Magnetic moments of TmNi4Ge12 (Im-3)

The starting structure is that of EuPt4Ge12 (Im-3), with Eu replaced by Tm, and Pt replaced by Ni.

Method
VASP relaxed the atoms and the lattice in PBE, with PBE PAW potentials (Ni_pv, Ge_d, Tm_3), a 520 eV cutoff, Gaussian smearing of 0.1 eV and 5×5×5 k-points along the computed cell's own vectors. The spins are collinear and spin–orbit coupling is left out, so no moment has an orbital part. An atom's moment is the part within a sphere round it, so the atoms' moments needn't add up to the cell's.

Computing times, on virtual CPUs of a shared server
Method | k-points | Work | Runs | Total CPU time
PBE (VASP) | 5×5×5 | 1 cell of 17 atoms, relaxed | 4 | 2.1 h
A total includes any relaxation, mostly from another method's geometry, and further runs for band edges, spin states, other properties or references, whose cells and meshes can differ.

The 4f electrons of Tm are frozen in the core, as in Tm³⁺, so no computed moment includes theirs. By Hund's rules the free ion has 7 μB, from spin and orbit together, and a crystal's field can lower that. The PBE formation energy is against the pure elements, each relaxed by the same method, and has no fitted corrections. In a test on known compounds, such values lay typically 0.05 eV per atom from measured enthalpies, and over 0.18 in one case of ten. It doesn't show whether the crystal is stable against other compounds.

Structure
The crystal is cubic (Im-3). Its 17-atom cell in extended XYZ format, in Å:
17
Lattice="-4.1904 4.1904 4.1904 4.1904 -4.1904 4.1904 4.1904 4.1904 -4.1904" pbc="T T T"
Ni -2.095 2.095 2.095
Ni 2.095 -2.095 2.095
Ni 2.095 2.095 -2.095
Ni 2.095 2.095 2.095
Ge 1.346 0 2.896
Ge 1.346 0 5.484
Ge -1.294 2.845 4.19
Ge 0 2.896 1.346
Ge 4.19 -1.294 2.845
Ge 1.294 2.845 4.19
Ge 2.896 1.346 0
Ge 0 5.484 1.346
Ge 4.19 1.294 2.845
Ge 5.484 1.346 0
Ge 2.845 4.19 -1.294
Ge 2.845 4.19 1.294
Tm 0 0 0

Spin moments in μB, without the 4f electrons of Tm, in the same order of atoms:
PBE: 0.00 0.00 0.00 0.00 0.00 0.00 0.00 0.00 0.00 0.00 0.00 0.00 0.00 0.00 0.00 0.00 0.00

Results
Net spin moment of the 17-atom cell, without the 4f electrons of Tm: PBE gives 0.00 μB
Formation energy: PBE gives −0.171 eV/atom
Volume: PBE gives 17.31 Å³ per atom

In PBE the state given has no atom with a moment of 0.1 μB or more, and no gap or one of under 0.1 eV. Its spins started with sizes of 1.5 μB on Ni. The crystal was first relaxed from a start with parallel spins, and two other patterns of signs were then tried at that geometry. Both ended with much the same moments as the first. An order that wasn't tried may lie lower. The relaxation kept the symmetry of the atoms and their starting spins. Any distortions of under 0.02 Å were then averaged out.